Relaxed structures: Li2IrGa

Films of Li2IrGa with (110) faces were cut to different thicknesses. Each has the bulk's composition, and bare surfaces. The in-plane lattice was held at the bulk's, and all atoms relaxed.

The (110) surface of Li2IrGa (F-43m), 4.2 Å film, relaxed in PBEsol (VASP):
8
Lattice="5.9214 0 0 0 4.187 0 0 0 15.0936" pbc="T T F"
Li 4.227 0 6.042
Li 0.126 2.094 6.358
Ga 1.695 0 6.543
Ir 2.835 2.094 6.968
Ir 5.795 0 8.125
Ga 4.655 2.094 8.55
Li 3.086 0 8.735
Li 1.267 2.094 9.052

The (110) surface of Li2IrGa (F-43m), 6.3 Å film, relaxed in PBEsol (VASP):
12
Lattice="5.9214 0 0 0 4.187 0 0 0 17.1871" pbc="T T F"
Li 4.245 0 5.918
Li 0.02 2.094 6.491
Ga 1.608 0 6.674
Ir 2.93 2.094 6.668
Li 3.169 0 8.594
Ir 5.873 0 8.594
Li 1.457 2.094 8.594
Ga 4.464 2.094 8.594
Ga 1.608 0 10.513
Ir 2.93 2.094 10.52
Li 0.02 2.094 10.696
Li 4.245 0 11.269

The (110) surface of Li2IrGa (F-43m), 8.4 Å film, relaxed in PBEsol (VASP):
16
Lattice="5.9214 0 0 0 4.187 0 0 0 19.2807" pbc="T T F"
Li 4.28 0 5.9
Ga 1.643 0 6.564
Li 5.912 2.094 6.564
Ir 2.983 2.094 6.731
Ir 5.84 0 8.413
Li 3.056 0 8.581
Li 1.484 2.094 8.667
Ga 4.409 2.094 8.759
Ga 1.448 0 10.521
Li 4.444 0 10.613
Li 0.096 2.094 10.7
Ir 2.88 2.094 10.868
Ir 0.022 0 12.55
Li 2.951 0 12.717
Ga 4.604 2.094 12.717
Li 1.32 2.094 13.381

The (110) surface of Li2IrGa (F-43m), 10.5 Å film, relaxed in PBEsol (VASP):
20
Lattice="5.9214 0 0 0 4.187 0 0 0 21.3743" pbc="T T F"
Li 4.297 0 6.027
Li 0.041 2.094 6.5
Ga 1.637 0 6.596
Ir 2.927 2.094 6.705
Ir 5.875 0 8.47
Ga 4.453 2.094 8.627
Li 3.018 0 8.67
Li 1.449 2.094 8.666
Ga 1.421 0 10.687
Li 4.507 0 10.687
Ir 2.946 2.094 10.687
Li 5.905 2.094 10.687
Li 3.018 0 12.705
Li 1.449 2.094 12.708
Ga 4.453 2.094 12.747
Ir 5.875 0 12.904
Ir 2.927 2.094 14.67
Ga 1.637 0 14.779
Li 0.041 2.094 14.875
Li 4.297 0 15.347
